Relaxed structures: WIr2Co

In WIr2Co, one Ir atom in 16 (site 3 of 3) was replaced by Mn, Cu or In. All runs used one cell of 32 atoms, in which the atoms and the lattice relaxed.

Mn substituting for Ir (site 3 of 3) in WIr2Co (Amm2), 1 in 16, spin-polarized, relaxed in PBEsol:
32
Lattice="-4.2526 5.4017 -0.0067 4.2526 5.4017 -0.0067 0 0.0115 -9.2585" pbc="T T T"
W -4.249 5.414 -9.261
W -0.003 5.414 -9.261
W 2.126 2.711 -7.686
Ir -2.126 5.39 -7.668
Ir 2.126 5.414 -7.7
W -2.126 2.748 -7.627
Co 0.012 1.362 -6.958
Co -0.012 6.763 -6.965
Co 0.013 9.456 -6.95
Co -0.013 4.055 -6.944
Mn -2.126 4.065 -5.456
Ir 2.126 4.067 -5.464
Ir -2.126 6.746 -5.465
Ir 2.126 6.769 -5.463
W -0.034 2.735 -4.658
Ir -4.227 5.383 -4.66
Ir -0.026 5.383 -4.66
W 0.034 8.136 -4.665
Ir -2.126 2.711 -3.089
W -2.126 5.377 -3.098
W 2.126 5.403 -3.067
Ir -2.126 8.104 -3.089
Co -0.001 1.34 -2.333
Co 0.003 4.061 -2.332
Co 0.001 6.742 -2.34
Co -0.003 9.463 -2.339
Ir -2.126 4.047 -0.833
Ir 2.126 4.046 -0.834
Ir -2.126 6.757 -0.843
Ir 2.126 6.76 -0.834
Ir -0.002 2.703 -0.005
Ir 0.002 8.104 -0.012

Cu substituting for Ir (site 3 of 3) in WIr2Co (Amm2), 1 in 16, spin-polarized, relaxed in PBEsol:
32
Lattice="-4.2644 5.3957 0.0087 4.2644 5.3957 0.0087 0 -0.0149 -9.2722" pbc="T T T"
W -4.263 5.379 -9.257
W -0.001 5.379 -9.257
W -2.132 2.7 -7.68
W 2.132 2.697 -7.7
Ir -2.132 5.369 -7.674
Ir 2.132 5.403 -7.709
Co 0.021 1.347 -6.953
Co 0.01 3.998 -6.955
Co -0.021 6.743 -6.944
Co -0.01 9.394 -6.946
Ir 2.132 4.044 -5.464
Ir -2.132 6.745 -5.454
Ir 2.132 6.758 -5.471
Cu -2.132 4.045 -5.441
W 0.006 2.699 -4.632
Ir -0.009 5.358 -4.632
W -0.006 8.095 -4.624
Ir 0.009 10.754 -4.623
Ir -2.132 2.705 -3.086
W -2.132 5.387 -3.07
W 2.132 5.4 -3.066
Ir -2.132 8.085 -3.062
Co -0.003 1.332 -2.333
Co -0.002 4.054 -2.326
Co 0.003 6.728 -2.325
Co 0.002 9.449 -2.317
Ir -2.132 4.045 -0.826
Ir 2.132 4.044 -0.828
Ir -2.132 6.743 -0.815
Ir 2.132 6.761 -0.819
Ir -0.002 2.698 -0.003
Ir 0.002 8.094 0.006

In substituting for Ir (site 3 of 3) in WIr2Co (Amm2), 1 in 16, spin-polarized, relaxed in PBEsol:
32
Lattice="-4.2918 5.423 0.0097 4.2918 5.423 0.0097 0 -0.0166 -9.3453" pbc="T T T"
W 0.005 5.401 -9.333
W 4.287 5.401 -9.333
W 2.146 2.697 -7.767
Ir -2.146 5.441 -7.808
Ir 2.146 5.433 -7.77
W 2.146 8.061 -7.82
Co 0.012 1.361 -7.01
Co 0.056 3.999 -7.045
Co -0.012 6.784 -7
Co -0.056 9.422 -7.036
In -2.146 4.106 -5.535
Ir 2.146 4.07 -5.506
Ir -2.146 6.826 -5.496
Ir 2.146 6.784 -5.52
W 0.057 2.68 -4.622
Ir 0.028 5.403 -4.621
Ir 4.263 5.403 -4.621
W -0.057 8.103 -4.612
Ir 2.146 2.706 -3.081
W 2.146 5.43 -3.074
Ir 2.146 8.125 -3.077
W -2.146 5.438 -3.033
Co -0.002 1.335 -2.339
Co -0.005 4.072 -2.338
Co 0.002 6.758 -2.329
Co 0.005 9.495 -2.329
Ir -2.146 4.062 -0.827
Ir 2.146 4.064 -0.832
Ir -2.146 6.781 -0.827
Ir 2.146 6.794 -0.821
Ir 0.003 2.71 -0.014
Ir -0.003 8.133 -0.004
